Crystal record: Mn4Rh2C (Fd-3m)

The starting structure is that of Nb4Rh2C (Fd-3m), with Nb replaced by Mn.

Method
VASP relaxed the atoms and the lattice in PBE, with PBE PAW potentials (C, Mn_pv, Rh_pv), a 520 eV cutoff, Gaussian smearing of 0.1 eV and 4×4×4 k-points along the computed cell's own vectors. The spins are collinear and spin–orbit coupling is left out, so no moment has an orbital part. An atom's moment is the part within a sphere round it, so the atoms' moments needn't add up to the cell's. In a test, such moments on V to Ni lay typically 0.2 to 0.4 μB from measured ordered moments.

Computing times, on virtual CPUs of a shared server
Method | k-points | Work | Runs | Total CPU time
PBE (VASP) | 4×4×4 | 1 cell of 28 atoms, relaxed | 3 | 2 h
A total includes any relaxation, mostly from another method's geometry, and further runs for band edges, spin states, other properties or references, whose cells and meshes can differ.

The PBE formation energy is against the pure elements, each relaxed by the same method, and has no fitted corrections. In a test on known compounds, such values lay typically 0.05 eV per atom from measured enthalpies, and over 0.18 in one case of ten.

Structure
The crystal is cubic (Fd-3m). Its 28-atom cell in extended XYZ format, in Å:
28
Lattice="0 5.586 5.586 5.586 0 5.586 5.586 5.586 0" pbc="T T T"
C 6.983 4.19 4.19
C 4.19 6.983 4.19
C 4.19 4.19 6.983
C 6.983 6.983 6.983
Mn 1.397 4.19 4.19
Mn 4.19 1.397 4.19
Mn 4.19 4.19 1.397
Mn 1.397 1.397 1.397
Mn 5.586 5.586 3.557
Mn 5.586 5.586 7.615
Mn 5.586 3.557 5.586
Mn 5.586 7.615 5.586
Mn 3.557 5.586 5.586
Mn 7.615 5.586 5.586
Mn 8.379 8.379 10.408
Mn 8.379 8.379 6.35
Mn 8.379 10.408 8.379
Mn 8.379 6.35 8.379
Mn 10.408 8.379 8.379
Mn 6.35 8.379 8.379
Rh 10.204 6.554 6.554
Rh 6.554 10.204 6.554
Rh 6.554 6.554 10.204
Rh 10.204 10.204 10.204
Rh 3.761 7.411 7.411
Rh 7.411 3.761 7.411
Rh 7.411 7.411 3.761
Rh 3.761 3.761 3.761

Spin moments in μB, in the same order of atoms:
PBE: −0.23 −0.23 −0.23 −0.23 2.43 2.43 2.43 2.43 2.95 2.95 2.95 2.95 2.95 2.95 2.95 2.95 2.95 2.95 2.95 2.95 0.23 0.23 0.23 0.23 0.23 0.23 0.23 0.23

Results
Property | Method and value
Net spin moment of the 28-atom cell | PBE gives 46.48 μB
Formation energy | PBE gives 0.091 eV/atom
Volume | PBE gives 12.45 Å³ per atom

In PBE the state given has parallel spins, and no gap or one of under 0.1 eV. Its spins started with sizes of 4 μB on Mn. The crystal was relaxed from a start with parallel spins. No other order was tried, so the true one is left open. The relaxation kept the symmetry of the atoms and their starting spins. Any distortions of under 0.02 Å were then averaged out.

As the formation energy is positive, the crystal is unstable against its elements in this method.